Computed properties of CuSc4MnSe8 (R3m)

CuSc4MnSe8 was derived from CuIn4MnSe8 (R3m) by replacing In by Sc.

How was it computed?
The geometry is from r2SCAN (our DFT code, 500 eV cutoff) under symmetry constraints. Values from PBEsol (our DFT code) and the machine-learned potential PET-OMat-S follow a separate relaxation.

Computing times, on virtual CPUs of a shared Intel Xeon server
Method | k-points | One run
r2SCAN (our DFT code) | 5×5×5 | 4.8 min on 2 CPUs
r2SCAN (VASP) | 5×5×5 | not given
PBEsol (our DFT code) | 5×5×5 | 2.6 min on 2 CPUs
r2SCAN+rVV10 (our DFT code) | 5×5×5 | 3.4 min on 2 CPUs
HSE06 (our DFT code) | 5×5×5 | 2.6 min on 16 CPUs
PET-OMat-S | n/a | under 1 s on 1 CPU
PBEsol+DMFT (w2dynamics) | 6×6×6 | not given
One run is the wall time to compute the 14-atom cell from scratch, at fixed geometry with those k-points, plus any analysis of its bands, orbitals and charges, which differs between methods. DMFT's k-points and times are for primitive cells, which can have fewer atoms, and one run covers its bands and all the iterations of its loop.

r2SCAN tends to overstate a metal's moments. The formation energy's elemental references include antiferromagnetic fcc Mn. The density of states is a broadened average over interpolated bands, and can be 20% or more from the value at the Fermi level itself. Bulk CuSc4MnSe8 was computed with parallel spins. At its relaxed geometry under PBEsol, the lower of two antiparallel starts ends about 35 meV per magnetic atom higher, and no other order was tried.

Where are the atoms?
Trigonal, R3m (No. 160, hexagonal axes), with a = 7.799 Å, c = 19.018 Å
Mn 3a (0, 0, 0.3695)
Cu 3a (0, 0, 0.0006)
Se 3a (0, 0, 0.1298), 3a (0, 0, 0.6199), 9b (0.0284, 0.5142, 0.1264), 9b (0.3234, 0.1617, 0.2933)
Sc 3a (0, 0, 0.7542), 9b (0.1606, 0.3213, 0.2112)

What is known of its stability?
At 0 K, PET-OMat-S finds no imaginary vibration at the zone centre.

What does the calculation predict?
Property | r2SCAN | PBEsol | PET-OMat-S
Formation energy (eV/atom) | −1.511 | −1.230 | −1.248
Spin moment per atom (μB) | 0.29 | 0.29 | n/a
Volume per atom (Å³) | 23.85 | 22.85 | 24.08
Bulk modulus (GPa) | n/a | n/a | 59
Density of states within 0.4 eV of E_F (states/eV per atom) | 0.18 | 0.18 | n/a

It has no band gap in r2SCAN. It has none in HSE06 either. Dynamical mean-field theory (PBEsol+DMFT in w2dynamics; U = 6 eV and J = 0.76 eV on Mn d; a static U of 3 eV on Se p) describes the paramagnet at 600 K. Such results depend on U and J, and some true Mott insulators stay metals. The paramagnet is a bad metal with frozen moments, and no quasiparticles at the Fermi level. It has unscreened d moments of up to 4.2 μB.